Relaxed structures: GeSi5C6

A uniaxial stress strained GeSi5C6 along [11-20]. Positive strain is tensile. The atoms and the rest of the lattice relaxed, so that the only stress is the imposed one.

GeSi5C6 (P3m1), -3% uniaxial strain along [11-20], relaxed in PBEsol (Quantum ESPRESSO):
{"group": "Cm", "cell": {"a": 5.408, "b": 3.009, "c": 15.275, "beta": 90.0}, "sites": [["C", "2a", 0.0085, 0, 0.6262], ["C", "2a", 0.1634, 0.5, 0.2967], ["C", "2a", 0.1641, 0.5, 0.9556], ["C", "2a", 0.3359, 0, 0.4608], ["C", "2a", 0.3363, 0, 0.7909], ["C", "2a", 0.4912, 0.5, 0.12], ["Ge", "2a", 0.1623, 0.5, 0.1671], ["Si", "2a", 0.0059, 0, 0.5025], ["Si", "2a", 0.1663, 0.5, 0.8322], ["Si", "2a", 0.3335, 0, 0.3374], ["Si", "2a", 0.3384, 0, 0.6675], ["Si", "2a", 0.4941, 0.5, 0.997]]}

GeSi5C6 (P3m1), -1.5% uniaxial strain along [11-20], relaxed in PBEsol (Quantum ESPRESSO):
{"group": "Cm", "cell": {"a": 5.391, "b": 3.056, "c": 15.257, "beta": 90.0}, "sites": [["C", "2a", 0.0043, 0, 0.6264], ["C", "2a", 0.165, 0.5, 0.2968], ["C", "2a", 0.1653, 0.5, 0.9558], ["C", "2a", 0.3347, 0, 0.4609], ["C", "2a", 0.3348, 0, 0.791], ["C", "2a", 0.4956, 0.5, 0.1202], ["Ge", "2a", 0.1644, 0.5, 0.1669], ["Si", "2a", 0.003, 0, 0.5023], ["Si", "2a", 0.1665, 0.5, 0.8321], ["Si", "2a", 0.3334, 0, 0.3372], ["Si", "2a", 0.336, 0, 0.6673], ["Si", "2a", 0.497, 0.5, 0.9969]]}

GeSi5C6 (P3m1), +1.5% uniaxial strain along [11-20], relaxed in PBEsol (Quantum ESPRESSO):
{"group": "Cm", "cell": {"a": 5.355, "b": 3.149, "c": 15.219, "beta": 90.0}, "sites": [["C", "2a", 0.0044, 0, 0.6266], ["C", "2a", 0.1681, 0.5, 0.4612], ["C", "2a", 0.1681, 0.5, 0.7912], ["C", "2a", 0.3317, 0, 0.297], ["C", "2a", 0.3319, 0, 0.956], ["C", "2a", 0.4955, 0.5, 0.1205], ["Ge", "2a", 0.3309, 0, 0.1666], ["Si", "2a", 0.003, 0, 0.5021], ["Si", "2a", 0.1667, 0.5, 0.3369], ["Si", "2a", 0.1694, 0.5, 0.6671], ["Si", "2a", 0.3332, 0, 0.8318], ["Si", "2a", 0.497, 0.5, 0.9967]]}

GeSi5C6 (P3m1), +3% uniaxial strain along [11-20], relaxed in PBEsol (Quantum ESPRESSO):
{"group": "Cm", "cell": {"a": 5.336, "b": 3.195, "c": 15.199, "beta": 90.0}, "sites": [["C", "2a", 0.0089, 0, 0.6267], ["C", "2a", 0.1696, 0.5, 0.7913], ["C", "2a", 0.1697, 0.5, 0.4612], ["C", "2a", 0.3301, 0, 0.2971], ["C", "2a", 0.3303, 0, 0.9561], ["C", "2a", 0.4909, 0.5, 0.1207], ["Ge", "2a", 0.3284, 0, 0.1664], ["Si", "2a", 0.006, 0, 0.502], ["Si", "2a", 0.1666, 0.5, 0.3368], ["Si", "2a", 0.1724, 0.5, 0.667], ["Si", "2a", 0.3332, 0, 0.8317], ["Si", "2a", 0.4939, 0.5, 0.9966]]}

GeSi5C6 (P3m1), +3% uniaxial strain along [11-20], other dimensions held, relaxed in PBEsol (Quantum ESPRESSO):
{"group": "Cm", "cell": {"a": 5.373, "b": 3.195, "c": 15.238, "beta": 90.0}, "sites": [["C", "2a", 0.007, 0, 0.3732], ["C", "2a", 0.1689, 0.5, 0.2086], ["C", "2a", 0.169, 0.5, 0.5388], ["C", "2a", 0.3308, 0, 0.7029], ["C", "2a", 0.331, 0, 0.0439], ["C", "2a", 0.4929, 0.5, 0.8793], ["Ge", "2a", 0.3294, 0, 0.8336], ["Si", "2a", 0.0047, 0, 0.498], ["Si", "2a", 0.1666, 0.5, 0.6632], ["Si", "2a", 0.1711, 0.5, 0.333], ["Si", "2a", 0.3332, 0, 0.1683], ["Si", "2a", 0.4953, 0.5, 0.0034]]}
